Computed properties of Au2CuSn (P3m1)

Au2CuSn was modelled from Ag2CuSn (P3m1; itself made from Ag3Sn by substitution) by replacing Ag by Au.

How was it computed?
Structure relaxed by PBE in the program GPAW. Relaxed separately: the machine-learned potential PET-OMat-S.

Computing times, on virtual CPUs of a shared server
Method | k-points | One run
PBE (GPAW) | 15×15×4 | 2.7 min on 2 CPUs
r2SCAN (VASP) | 15×15×4 | not given
PET-OMat-S | n/a | under 1 s on 1 CPU
One run is the wall time to compute the 4-atom cell from scratch, at fixed geometry with those k-points, plus any analysis of its bands, orbitals and charges, which differs between methods.

A machine-learned potential finds that this structure, once disturbed, distorts and gains at least 94 meV per atom. The density of states is a broadened average over interpolated bands, and can be 20% or more from the value at the Fermi level itself. The Fermi velocity is from interpolated bands, which at times puts it 10 to 20% too low.

Where are the atoms?
The crystal is trigonal (P3m1). Its primitive cell in extended XYZ format, in Å:
4
Lattice="3.2679 0 0 -1.634 2.8301 0 0 0 8.256" pbc="T T T"
Cu 0 0 2.127
Au 0 1.887 3.975
Au 0 0 6.156
Sn 0 1.887 0.126

What is known of its stability?
At 0 K, PET-OMat-S finds almost no stiffness against one strain. In PBE it is unstable against its elements.

What does the calculation predict?
Property | Method and value
Formation energy (eV/atom) | PBE gives 0.103, PET-OMat-S gives 0.085
Volume per atom (Å³) | PBE gives 19.09, PET-OMat-S gives 19.07
Density of states at E_F (states/eV per atom) | PBE gives 0.39
Mean Fermi velocity (10⁵ m/s) | PBE gives 8.6

It has no band gap in PBE.